Relaxed structures: Sr4YSc7O16

Hydrostatic pressure was applied to Sr4YSc7O16. The atoms and the lattice relaxed at each pressure.

Sr4YSc7O16 (Pm), at 2 GPa, relaxed in r2SCAN:
{"group": "Pm", "cell": {"a": 9.716, "b": 3.203, "c": 11.321, "beta": 90.45}, "sites": [["O", "1a", 0.0735, 0, 0.4287], ["O", "1a", 0.2925, 0, 0.1575], ["O", "1a", 0.384, 0, 0.4671], ["O", "1a", 0.4867, 0, 0.7236], ["O", "1a", 0.5749, 0, 0.075], ["O", "1a", 0.7954, 0, 0.3362], ["O", "1a", 0.8837, 0, 0.0214], ["O", "1a", 0.9736, 0, 0.7848], ["O", "1b", 0.0236, 0.5, 0.2173], ["O", "1b", 0.1151, 0.5, 0.9807], ["O", "1b", 0.1974, 0.5, 0.6665], ["O", "1b", 0.4253, 0.5, 0.9273], ["O", "1b", 0.5257, 0.5, 0.2798], ["O", "1b", 0.6248, 0.5, 0.5144], ["O", "1b", 0.7084, 0.5, 0.844], ["O", "1b", 0.9229, 0.5, 0.5742], ["Sc", "1a", 0.0637, 0, 0.6127], ["Sc", "1a", 0.0772, 0, 0.1068], ["Sc", "1a", 0.5724, 0, 0.8929], ["Sc", "1a", 0.583, 0, 0.3884], ["Sc", "1b", 0.4315, 0.5, 0.1096], ["Sc", "1b", 0.9199, 0.5, 0.8948], ["Sc", "1b", 0.93, 0.5, 0.3907], ["Sr", "1a", 0.2427, 0, 0.8524], ["Sr", "1a", 0.7447, 0, 0.6546], ["Sr", "1b", 0.2529, 0.5, 0.3404], ["Sr", "1b", 0.7565, 0.5, 0.1528], ["Y", "1b", 0.418, 0.5, 0.6054]]}

Sr4YSc7O16 (Pm), at 2 GPa, relaxed in PBEsol:
{"group": "Pm", "cell": {"a": 9.646, "b": 3.187, "c": 11.252, "beta": 90.43}, "sites": [["O", "1a", 0.0734, 0, 0.4282], ["O", "1a", 0.2922, 0, 0.1584], ["O", "1a", 0.3831, 0, 0.4671], ["O", "1a", 0.4871, 0, 0.7235], ["O", "1a", 0.5748, 0, 0.0756], ["O", "1a", 0.7951, 0, 0.3353], ["O", "1a", 0.8829, 0, 0.0215], ["O", "1a", 0.974, 0, 0.7848], ["O", "1b", 0.0231, 0.5, 0.2174], ["O", "1b", 0.1158, 0.5, 0.9806], ["O", "1b", 0.1979, 0.5, 0.6674], ["O", "1b", 0.4255, 0.5, 0.9267], ["O", "1b", 0.5252, 0.5, 0.2798], ["O", "1b", 0.6257, 0.5, 0.5146], ["O", "1b", 0.7087, 0.5, 0.8431], ["O", "1b", 0.9231, 0.5, 0.5746], ["Sc", "1a", 0.0646, 0, 0.6124], ["Sc", "1a", 0.0768, 0, 0.1071], ["Sc", "1a", 0.5733, 0, 0.8931], ["Sc", "1a", 0.5826, 0, 0.3882], ["Sc", "1b", 0.4306, 0.5, 0.1093], ["Sc", "1b", 0.9203, 0.5, 0.8945], ["Sc", "1b", 0.9291, 0.5, 0.3909], ["Sr", "1a", 0.243, 0, 0.8526], ["Sr", "1a", 0.7451, 0, 0.6545], ["Sr", "1b", 0.2525, 0.5, 0.3405], ["Sr", "1b", 0.7561, 0.5, 0.1527], ["Y", "1b", 0.4184, 0.5, 0.6056]]}

Sr4YSc7O16 (Pm), at 4 GPa, relaxed in r2SCAN:
{"group": "Pm", "cell": {"a": 9.667, "b": 3.192, "c": 11.278, "beta": 90.43}, "sites": [["O", "1a", 0.0736, 0, 0.4284], ["O", "1a", 0.2921, 0, 0.1578], ["O", "1a", 0.3835, 0, 0.4672], ["O", "1a", 0.487, 0, 0.7238], ["O", "1a", 0.575, 0, 0.0754], ["O", "1a", 0.795, 0, 0.3358], ["O", "1a", 0.8831, 0, 0.0211], ["O", "1a", 0.9742, 0, 0.7847], ["O", "1b", 0.023, 0.5, 0.2174], ["O", "1b", 0.1157, 0.5, 0.981], ["O", "1b", 0.1977, 0.5, 0.6668], ["O", "1b", 0.4254, 0.5, 0.927], ["O", "1b", 0.525, 0.5, 0.2797], ["O", "1b", 0.6255, 0.5, 0.5142], ["O", "1b", 0.7088, 0.5, 0.8435], ["O", "1b", 0.9229, 0.5, 0.5744], ["Sc", "1a", 0.0642, 0, 0.6125], ["Sc", "1a", 0.0772, 0, 0.1069], ["Sc", "1a", 0.573, 0, 0.8931], ["Sc", "1a", 0.5829, 0, 0.3883], ["Sc", "1b", 0.4308, 0.5, 0.1096], ["Sc", "1b", 0.9202, 0.5, 0.8947], ["Sc", "1b", 0.9294, 0.5, 0.3907], ["Sr", "1a", 0.243, 0, 0.8522], ["Sr", "1a", 0.745, 0, 0.6548], ["Sr", "1b", 0.2527, 0.5, 0.3404], ["Sr", "1b", 0.7563, 0.5, 0.1529], ["Y", "1b", 0.4181, 0.5, 0.6056]]}

Sr4YSc7O16 (Pm), at 4 GPa, relaxed in PBEsol:
{"group": "Pm", "cell": {"a": 9.596, "b": 3.176, "c": 11.21, "beta": 90.41}, "sites": [["O", "1a", 0.0735, 0, 0.4279], ["O", "1a", 0.2917, 0, 0.1587], ["O", "1a", 0.3825, 0, 0.4672], ["O", "1a", 0.4875, 0, 0.7238], ["O", "1a", 0.5749, 0, 0.076], ["O", "1a", 0.7948, 0, 0.3348], ["O", "1a", 0.8822, 0, 0.0213], ["O", "1a", 0.9747, 0, 0.7847], ["O", "1b", 0.0224, 0.5, 0.2174], ["O", "1b", 0.1165, 0.5, 0.9808], ["O", "1b", 0.1983, 0.5, 0.6678], ["O", "1b", 0.4255, 0.5, 0.9264], ["O", "1b", 0.5244, 0.5, 0.2798], ["O", "1b", 0.6265, 0.5, 0.5144], ["O", "1b", 0.709, 0.5, 0.8425], ["O", "1b", 0.923, 0.5, 0.5749], ["Sc", "1a", 0.0652, 0, 0.6122], ["Sc", "1a", 0.0768, 0, 0.1071], ["Sc", "1a", 0.574, 0, 0.8934], ["Sc", "1a", 0.5825, 0, 0.3881], ["Sc", "1b", 0.4299, 0.5, 0.1092], ["Sc", "1b", 0.9205, 0.5, 0.8944], ["Sc", "1b", 0.9285, 0.5, 0.3911], ["Sr", "1a", 0.2433, 0, 0.8523], ["Sr", "1a", 0.7454, 0, 0.6548], ["Sr", "1b", 0.2522, 0.5, 0.3404], ["Sr", "1b", 0.7559, 0.5, 0.1528], ["Y", "1b", 0.4186, 0.5, 0.6057]]}

Sr4YSc7O16 (Pm), at 8 GPa, relaxed in r2SCAN:
{"group": "Pm", "cell": {"a": 9.577, "b": 3.172, "c": 11.198, "beta": 90.4}, "sites": [["O", "1a", 0.0736, 0, 0.4277], ["O", "1a", 0.2913, 0, 0.1584], ["O", "1a", 0.3825, 0, 0.4674], ["O", "1a", 0.4878, 0, 0.7242], ["O", "1a", 0.575, 0, 0.0762], ["O", "1a", 0.7943, 0, 0.3349], ["O", "1a", 0.8819, 0, 0.0206], ["O", "1a", 0.9754, 0, 0.7846], ["O", "1b", 0.0218, 0.5, 0.2176], ["O", "1b", 0.1169, 0.5, 0.9813], ["O", "1b", 0.1983, 0.5, 0.6676], ["O", "1b", 0.4255, 0.5, 0.9266], ["O", "1b", 0.5237, 0.5, 0.2797], ["O", "1b", 0.6268, 0.5, 0.5138], ["O", "1b", 0.7096, 0.5, 0.8426], ["O", "1b", 0.9228, 0.5, 0.575], ["Sc", "1a", 0.0653, 0, 0.6122], ["Sc", "1a", 0.0769, 0, 0.1071], ["Sc", "1a", 0.5744, 0, 0.8936], ["Sc", "1a", 0.5826, 0, 0.388], ["Sc", "1b", 0.4295, 0.5, 0.1094], ["Sc", "1b", 0.9207, 0.5, 0.8944], ["Sc", "1b", 0.928, 0.5, 0.391], ["Sr", "1a", 0.2436, 0, 0.8517], ["Sr", "1a", 0.7454, 0, 0.6552], ["Sr", "1b", 0.2522, 0.5, 0.3404], ["Sr", "1b", 0.7559, 0.5, 0.153], ["Y", "1b", 0.4185, 0.5, 0.6058]]}

Sr4YSc7O16 (Pm), at 8 GPa, relaxed in PBEsol:
{"group": "Pm", "cell": {"a": 9.5, "b": 3.156, "c": 11.129, "beta": 90.38}, "sites": [["O", "1a", 0.0733, 0, 0.4273], ["O", "1a", 0.2908, 0, 0.1594], ["O", "1a", 0.3813, 0, 0.4677], ["O", "1a", 0.4884, 0, 0.7242], ["O", "1a", 0.5745, 0, 0.0767], ["O", "1a", 0.794, 0, 0.3339], ["O", "1a", 0.8807, 0, 0.0206], ["O", "1a", 0.976, 0, 0.7844], ["O", "1b", 0.021, 0.5, 0.2177], ["O", "1b", 0.118, 0.5, 0.9815], ["O", "1b", 0.1989, 0.5, 0.6686], ["O", "1b", 0.426, 0.5, 0.9259], ["O", "1b", 0.5229, 0.5, 0.2796], ["O", "1b", 0.628, 0.5, 0.5138], ["O", "1b", 0.7099, 0.5, 0.8414], ["O", "1b", 0.9233, 0.5, 0.5755], ["Sc", "1a", 0.0665, 0, 0.6119], ["Sc", "1a", 0.0763, 0, 0.1074], ["Sc", "1a", 0.5757, 0, 0.894], ["Sc", "1a", 0.582, 0, 0.3877], ["Sc", "1b", 0.4283, 0.5, 0.109], ["Sc", "1b", 0.9212, 0.5, 0.8941], ["Sc", "1b", 0.9268, 0.5, 0.3914], ["Sr", "1a", 0.2441, 0, 0.8518], ["Sr", "1a", 0.7459, 0, 0.6551], ["Sr", "1b", 0.2516, 0.5, 0.3405], ["Sr", "1b", 0.7554, 0.5, 0.153], ["Y", "1b", 0.4192, 0.5, 0.606]]}
